Relaxed structures: AuCuBr6

The Cu and Au atoms of AuCuBr6 were arranged in different patterns on the sites that they share. All patterns used one cell of 24 atoms with 6 of these sites, and the atoms and the lattice relaxed.

AuCuBr6 (P3), unstable to distortion according to a learned potential, relaxed in PBEsol (VASP):
{"group": "P3", "cell": {"a": 6.567, "c": 16.706}, "sites": [["Au", "1b", "1/3", "2/3", 0.1616], ["Au", "1c", "2/3", "1/3", 0.3351], ["Au", "1c", "2/3", "1/3", 0.8273], ["Br", "3d", 0.0299, 0.3285, 0.0743], ["Br", "3d", 0.0473, 0.7126, 0.5817], ["Br", "3d", 0.3354, 0.3174, 0.9136], ["Br", "3d", 0.3366, 0.0238, 0.4242], ["Br", "3d", 0.3412, 0.3405, 0.2484], ["Br", "3d", 0.3527, 0.0054, 0.7392], ["Cu", "1a", 0, 0, 0.5015], ["Cu", "1a", 0, 0, 0.9899], ["Cu", "1b", "1/3", "2/3", 0.6636]]}

AuCuBr6 (P-3), unstable to distortion according to a learned potential, relaxed in PBEsol (VASP):
{"group": "P-3", "cell": {"a": 6.594, "c": 16.618}, "sites": [["Au", "1a", 0, 0, 0], ["Au", "2d", "1/3", "2/3", 0.1763], ["Br", "6g", 0.0018, 0.6492, 0.264], ["Br", "6g", 0.0158, 0.3353, 0.0886], ["Br", "6g", 0.041, 0.705, 0.5784], ["Cu", "1b", 0, 0, 0.5], ["Cu", "2d", "1/3", "2/3", 0.6599]]}
